Relaxed structures: Mg2GeSiN4

In Mg2GeSiN4, one N atom in 16 (site 1 of 4) was replaced by C, O or S. All runs used one cell of 32 atoms, in which the atoms and the lattice relaxed.

Mg2GeSiN4 (Pc), relaxed in LDA (VASP):
{"group": "Pc", "cell": {"a": 5.049, "b": 5.351, "c": 8.212, "beta": 127.79}, "sites": [["Ge", "2a", 0.8737, 0.323, 0.8739], ["Mg", "2a", 0.1327, 0.1623, 0.6236], ["Mg", "2a", 0.3855, 0.3305, 0.3774], ["N", "2a", 0.2614, 0.1952, 0.1061], ["N", "2a", 0.5372, 0.305, 0.9026], ["N", "2a", 0.7407, 0.1355, 0.6445], ["N", "2a", 0.9425, 0.3431, 0.3465], ["Si", "2a", 0.6244, 0.1781, 0.1254]]}

C substituting for N (site 1 of 4) in Mg2GeSiN4 (Pc), 1 in 16, spin-polarized, relaxed in LDA (VASP):
32
Lattice="5.0377 5.4024 0.0146 -5.0485 5.4128 -0.0003 5.0529 0.0036 6.513" pbc="T T T"
N -0.779 4.332 0.694
N 4.262 4.351 0.697
Mg -0.112 0.898 0.763
Si -2.523 4.375 0.827
Si 2.521 4.443 0.834
Mg -0.073 6.282 0.814
C -2.968 6.141 0.953
N 2.038 6.128 0.95
N 2.057 3.584 2.293
N 2.036 8.909 2.286
Ge 2.513 7.126 2.447
Ge 2.537 1.779 2.458
Mg -0.029 3.617 2.473
Mg 5 3.629 2.468
N -0.656 7.085 2.64
N 4.367 7.053 2.631
N 1.742 6.445 3.955
N 6.778 6.471 3.978
Mg 2.479 4.537 4.097
Si 0.009 6.378 4.076
Si 5.046 6.374 4.085
Mg 2.47 9.965 4.051
N -0.48 4.692 4.203
N 4.567 4.69 4.207
N 4.555 1.882 5.492
N 4.546 7.274 5.517
Ge 5.054 3.67 5.683
Mg 7.516 7.177 5.725
Mg 2.453 7.254 5.671
Ge 5.045 9.067 5.703
N 1.85 3.703 5.884
N 6.894 3.79 5.881

O substituting for N (site 1 of 4) in Mg2GeSiN4 (Pc), 1 in 16, relaxed in LDA (VASP):
32
Lattice="5.065 5.4516 0.0649 -5.0263 5.4149 0.0377 5.0633 0.0806 6.4853" pbc="T T T"
N -0.794 4.41 0.717
N 4.286 4.383 0.744
O -3.163 5.877 0.667
Mg -0.074 0.856 0.812
Si -2.527 4.337 0.763
Si 2.553 4.513 0.891
Mg -0.011 6.334 0.885
N 2.085 6.203 1.002
N 2.08 9.02 2.326
N 2.056 3.746 2.376
Ge 2.556 1.922 2.453
Mg -0.03 3.686 2.496
Mg 5.032 3.689 2.515
Ge 2.562 7.219 2.498
N -0.604 7.159 2.703
N 4.415 7.154 2.675
N 6.825 6.546 3.983
N 1.799 6.56 4.026
Mg 2.524 4.649 4.141
Si 0.064 6.457 4.141
Si 5.09 6.47 4.129
Mg 2.522 10.047 4.121
N -0.455 4.773 4.237
N 4.615 4.78 4.235
N 4.614 1.962 5.532
N 4.574 7.368 5.562
Ge 5.087 3.765 5.72
Mg 7.601 7.248 5.726
N 1.875 3.689 5.837
Mg 2.503 7.307 5.794
Ge 5.088 9.156 5.756
N 6.926 3.868 5.943

S substituting for N (site 1 of 4) in Mg2GeSiN4 (Pc), 1 in 16, relaxed in LDA (VASP):
32
Lattice="5.1064 5.4294 -0.0067 -5.1569 5.4766 -0.0018 5.1286 -0.0285 6.5436" pbc="T T T"
N -0.806 4.313 0.654
N 4.266 4.311 0.687
Si -2.525 4.276 0.803
Si 2.516 4.466 0.782
Mg -0.075 6.296 0.779
Mg 4.704 6.321 0.775
N 2.126 6.196 0.887
S -3.146 6.321 1.01
N 1.957 3.709 2.234
N 2.066 8.947 2.27
Mg 5.126 3.627 2.449
Mg -0.077 3.619 2.471
Ge 2.513 7.142 2.457
N -0.595 7.085 2.617
N 4.362 7.082 2.665
Ge 2.743 2.118 2.923
N 6.824 6.407 3.99
N 1.756 6.462 3.976
Mg 2.501 10.049 4.028
Mg 2.517 4.555 4.108
Si 0.02 6.392 4.092
Si 5.099 6.378 4.084
N -0.504 4.708 4.231
N 4.619 4.684 4.201
N 4.62 1.836 5.493
N 4.622 7.302 5.518
Mg 2.573 7.393 5.556
Ge 5.124 3.632 5.659
Mg 7.597 7.224 5.676
Ge 5.078 9.108 5.718
N 6.974 3.788 5.846
N 1.822 3.725 5.915
